Relaxed structures: Ag2Ta2Se5S

A uniaxial stress strained Ag2Ta2Se5S along [010]. Positive strain is tensile. Indices refer to the conventional cell of the ordered crystal (Cm). The atoms and the rest of the lattice relaxed, so that the only stress is the imposed one.

Ag2Ta2Se5S (Cm), -2% uniaxial strain along [010], relaxed in r2SCAN (VASP):
{"group": "Cm", "cell": {"a": 14.813, "b": 3.446, "c": 8.131, "beta": 90.35}, "sites": [["Ag", "2a", 0.0082, 0, 0.0158], ["Ag", "2a", 0.4952, 0.5, 0.5082], ["S", "2a", 0.1797, 0.5, 0.0657], ["Se", "2a", 0.1003, 0, 0.7547], ["Se", "2a", 0.167, 0.5, 0.4242], ["Se", "2a", 0.3248, 0, 0.564], ["Se", "2a", 0.3317, 0, 0.926], ["Se", "2a", 0.3973, 0.5, 0.2505], ["Ta", "2a", 0.2356, 0.5, 0.7502], ["Ta", "2a", 0.2602, 0, 0.2407]]}

Ag2Ta2Se5S (Cm), -2% uniaxial strain along [010], relaxed in PBEsol (GPAW):
{"group": "Cm", "cell": {"a": 14.652, "b": 3.381, "c": 8.059, "beta": 90.36}, "sites": [["Ag", "2a", 0.0093, 0, 0.017], ["Ag", "2a", 0.4946, 0.5, 0.5084], ["S", "2a", 0.1778, 0.5, 0.0628], ["Se", "2a", 0.0991, 0, 0.7544], ["Se", "2a", 0.1653, 0.5, 0.4275], ["Se", "2a", 0.3268, 0, 0.5611], ["Se", "2a", 0.3337, 0, 0.9281], ["Se", "2a", 0.398, 0.5, 0.2499], ["Ta", "2a", 0.2356, 0.5, 0.7503], ["Ta", "2a", 0.2598, 0, 0.2405]]}

Ag2Ta2Se5S (Cm), -1% uniaxial strain along [010], relaxed in r2SCAN (VASP):
{"group": "Cm", "cell": {"a": 14.767, "b": 3.481, "c": 8.12, "beta": 90.35}, "sites": [["Ag", "2a", 0.0083, 0, 0.016], ["Ag", "2a", 0.4951, 0.5, 0.5083], ["S", "2a", 0.1798, 0.5, 0.0657], ["Se", "2a", 0.1007, 0, 0.7547], ["Se", "2a", 0.167, 0.5, 0.4241], ["Se", "2a", 0.3247, 0, 0.5641], ["Se", "2a", 0.3317, 0, 0.9259], ["Se", "2a", 0.3969, 0.5, 0.2505], ["Ta", "2a", 0.2359, 0.5, 0.7502], ["Ta", "2a", 0.26, 0, 0.2406]]}

Ag2Ta2Se5S (Cm), -1% uniaxial strain along [010], relaxed in PBEsol (GPAW):
{"group": "Cm", "cell": {"a": 14.599, "b": 3.415, "c": 8.047, "beta": 90.36}, "sites": [["Ag", "2a", 0.0092, 0, 0.0168], ["Ag", "2a", 0.4946, 0.5, 0.5084], ["S", "2a", 0.178, 0.5, 0.063], ["Se", "2a", 0.0996, 0, 0.7544], ["Se", "2a", 0.1654, 0.5, 0.4271], ["Se", "2a", 0.3266, 0, 0.5614], ["Se", "2a", 0.3337, 0, 0.928], ["Se", "2a", 0.3977, 0.5, 0.2501], ["Ta", "2a", 0.2359, 0.5, 0.7503], ["Ta", "2a", 0.2595, 0, 0.2405]]}

Ag2Ta2Se5S (Cm), +1% uniaxial strain along [010], relaxed in r2SCAN (VASP):
{"group": "Cm", "cell": {"a": 14.68, "b": 3.551, "c": 8.101, "beta": 90.35}, "sites": [["Ag", "2a", 0.0084, 0, 0.0162], ["Ag", "2a", 0.4951, 0.5, 0.5083], ["S", "2a", 0.18, 0.5, 0.0658], ["Se", "2a", 0.1014, 0, 0.7547], ["Se", "2a", 0.1669, 0.5, 0.4239], ["Se", "2a", 0.3246, 0, 0.5642], ["Se", "2a", 0.3316, 0, 0.9258], ["Se", "2a", 0.3962, 0.5, 0.2506], ["Ta", "2a", 0.2363, 0.5, 0.7501], ["Ta", "2a", 0.2594, 0, 0.2404]]}

Ag2Ta2Se5S (Cm), +1% uniaxial strain along [010], relaxed in PBEsol (GPAW):
{"group": "Cm", "cell": {"a": 14.487, "b": 3.484, "c": 8.027, "beta": 90.35}, "sites": [["Ag", "2a", 0.0097, 0, 0.0176], ["Ag", "2a", 0.4942, 0.5, 0.509], ["S", "2a", 0.1782, 0.5, 0.0631], ["Se", "2a", 0.1003, 0, 0.7543], ["Se", "2a", 0.1653, 0.5, 0.4264], ["Se", "2a", 0.3263, 0, 0.5616], ["Se", "2a", 0.3338, 0, 0.9275], ["Se", "2a", 0.3969, 0.5, 0.2502], ["Ta", "2a", 0.2365, 0.5, 0.7501], ["Ta", "2a", 0.2588, 0, 0.2401]]}

Ag2Ta2Se5S (Cm), +2% uniaxial strain along [010], relaxed in r2SCAN (VASP):
{"group": "Cm", "cell": {"a": 14.638, "b": 3.586, "c": 8.09, "beta": 90.35}, "sites": [["Ag", "2a", 0.0085, 0, 0.0163], ["Ag", "2a", 0.4951, 0.5, 0.5083], ["S", "2a", 0.1801, 0.5, 0.0659], ["Se", "2a", 0.1018, 0, 0.7547], ["Se", "2a", 0.1669, 0.5, 0.4239], ["Se", "2a", 0.3246, 0, 0.5642], ["Se", "2a", 0.3316, 0, 0.9257], ["Se", "2a", 0.3958, 0.5, 0.2506], ["Ta", "2a", 0.2366, 0.5, 0.7501], ["Ta", "2a", 0.2591, 0, 0.2404]]}

Ag2Ta2Se5S (Cm), +2% uniaxial strain along [010], relaxed in PBEsol (GPAW):
{"group": "Cm", "cell": {"a": 14.436, "b": 3.519, "c": 8.018, "beta": 90.34}, "sites": [["Ag", "2a", 0.0102, 0, 0.0184], ["Ag", "2a", 0.494, 0.5, 0.5091], ["S", "2a", 0.1783, 0.5, 0.0631], ["Se", "2a", 0.1007, 0, 0.7543], ["Se", "2a", 0.1652, 0.5, 0.4261], ["Se", "2a", 0.3262, 0, 0.5616], ["Se", "2a", 0.3338, 0, 0.9273], ["Se", "2a", 0.3964, 0.5, 0.2502], ["Ta", "2a", 0.2367, 0.5, 0.75], ["Ta", "2a", 0.2585, 0, 0.2399]]}

Ag2Ta2Se5S (Cm), +2% uniaxial strain along [010], other dimensions held, relaxed in r2SCAN (VASP):
{"group": "Cm", "cell": {"a": 14.725, "b": 3.586, "c": 8.11, "beta": 90.35}, "sites": [["Ag", "2a", 0.0075, 0, 0.0147], ["Ag", "2a", 0.4956, 0.5, 0.5077], ["S", "2a", 0.1806, 0.5, 0.0665], ["Se", "2a", 0.102, 0, 0.7548], ["Se", "2a", 0.1676, 0.5, 0.4239], ["Se", "2a", 0.3242, 0, 0.5648], ["Se", "2a", 0.3309, 0, 0.9258], ["Se", "2a", 0.3958, 0.5, 0.2507], ["Ta", "2a", 0.2364, 0.5, 0.7504], ["Ta", "2a", 0.2595, 0, 0.2407]]}

Ag2Ta2Se5S (Cm), +2% uniaxial strain along [010], other dimensions held, relaxed in PBEsol (GPAW):
{"group": "Cm", "cell": {"a": 14.539, "b": 3.519, "c": 8.037, "beta": 90.35}, "sites": [["Ag", "2a", 0.0081, 0, 0.0152], ["Ag", "2a", 0.4947, 0.5, 0.5085], ["S", "2a", 0.1791, 0.5, 0.0641], ["Se", "2a", 0.1009, 0, 0.7544], ["Se", "2a", 0.1662, 0.5, 0.4263], ["Se", "2a", 0.3258, 0, 0.5624], ["Se", "2a", 0.333, 0, 0.9276], ["Se", "2a", 0.3966, 0.5, 0.2505], ["Ta", "2a", 0.2366, 0.5, 0.7505], ["Ta", "2a", 0.259, 0, 0.2404]]}
